Relaxed structures: MnFe2Pd2Ni7

The amount of Al in MnFe2Pd2Ni7 was varied, by putting it in place of one Ni atom (site 5 of 7) in cells of 24 and 12 atoms. In each cell the atoms and the lattice relaxed.

Al substituting for Ni (site 5 of 7) in MnFe2Pd2Ni7 (Pm), 7.14% Al, spin-polarized, relaxed in PBE (VASP):
24
Lattice="-5.2227 3.5884 -0.007 -5.2227 -3.5884 -0.007 2.6217 0 7.805" pbc="T T T"
Ni -6.504 -1.778 1.288
Pd -3.904 -1.837 1.252
Ni -6.504 1.778 1.288
Pd -3.904 1.837 1.252
Ni -5.288 0 2.558
Fe -2.494 0 2.594
Ni -0.083 0 2.591
Fe -7.686 0 2.693
Pd -3.906 -1.797 3.927
Ni -1.318 -1.779 3.884
Pd -3.906 1.797 3.927
Ni -1.318 1.779 3.884
Ni -7.797 0 5.247
Mn -5.287 0 5.166
Ni -2.582 0 5.249
Mn -0.044 0 5.269
Ni -3.889 -1.764 6.546
Ni -1.332 -1.81 6.469
Ni -3.889 1.764 6.546
Ni -1.332 1.81 6.469
Fe -2.562 0 7.721
Fe 2.483 0 7.738
Al -5.191 0 7.775
Ni 0.043 0 7.784

Al substituting for Ni (site 5 of 7) in MnFe2Pd2Ni7 (Pm), 14.3% Al, spin-polarized, relaxed in PBE (VASP):
12
Lattice="0 -3.5582 0 -5.2708 0 -0.0199 -2.665 0 -7.8911" pbc="T T T"
Pd -6.592 -1.779 -6.623
Ni -3.931 -1.779 -6.573
Ni -2.734 0 -5.283
Fe -5.139 0 -5.189
Ni -3.983 -1.779 -3.968
Pd -6.594 -1.779 -3.94
Ni -5.261 0 -2.588
Mn -2.717 0 -2.646
Ni -4.011 -1.779 -1.371
Ni -1.309 -1.779 -1.287
Fe -0.053 0 -0.083
Al -2.627 0 -0.023
